Crystal record: HfSn4S6Se4 (P3m1)

The starting structure is that of SnS2 (P-3m1), with 1/5 of the Sn replaced by Hf and 2/5 of the S replaced by Se in one ordered arrangement.

Method
We optimised the atoms and lattice with plane-wave r2SCAN+D3(BJ) in our DFT code, keeping the symmetry. We then ran the hybrid HSE06+D3(BJ) (VASP) on the result. For comparison we relaxed it with rVV10 (our DFT code).

Computing times, on virtual CPUs of a shared Intel Xeon server
Method | k-points | One run
r2SCAN+D3(BJ) (our DFT code) | 8×8×1 | 1.9 min on 2 CPUs
rVV10 (our DFT code) | 8×8×1 | 2.2 min on 1 CPU
r2SCAN+D3(BJ)-ATM (our DFT code) | 8×8×1 | 3.2 min on 1 CPU
DSH (our DFT code) | 5×5×1 | 6.1 min on 2 CPUs
HSE06+D3(BJ) (VASP) | 5×5×1 | not given
One run is the wall time to compute the 15-atom cell from scratch, at fixed geometry with those k-points, plus any analysis of its bands, orbitals and charges, which differs between methods. One run of DSH (our DFT code) leaves out the run for its permittivity.

The formation energy's elemental references include the S8 molecule.

Properties
Property | r2SCAN+D3(BJ) | HSE06+D3(BJ) | rVV10
Band gap (eV) | 0.61 | 0.99 | 0.31
Formation energy (eV/atom) | −0.750 | n/a | −0.606
Volume per atom (Å³) | 24.06 | n/a | 24.69
Bulk modulus (GPa) | n/a | n/a | 36
Harmonic-mean electron mass (m_e) | 0.456 | n/a | 0.427
Harmonic-mean hole mass (m_e) | 0.29 | n/a | 0.27

In r2SCAN+D3(BJ) the gap is indirect; the valence edge is mainly Se p; the conduction edge is mainly Hf d, Sn s and S p.

Stability
At 0 K, r2SCAN+D3(BJ) finds no imaginary vibration at the zone centre.

Structure
The crystal is trigonal (P3m1). Its primitive cell in extended XYZ format, in Å:
15
Lattice="-1.8559 -3.2145 0 3.7118 0 0 0 0 30.2421" pbc="T T T"
S 1.856 -1.072 1.478
S 0 -2.143 4.468
S 1.856 -1.072 7.355
S 1.856 -1.072 19.725
S 1.856 -1.072 25.853
S 0 -2.143 28.833
Se 0 -2.143 10.393
Se 1.856 -1.072 13.541
Se 0 -2.143 16.669
Se 0 -2.143 22.799
Sn 0 0 0.033
Sn 0 0 5.909
Sn 0 0 18.272
Sn 0 0 24.402
Hf 0 0 11.965

Hf has 6 Se at 2.66 Å.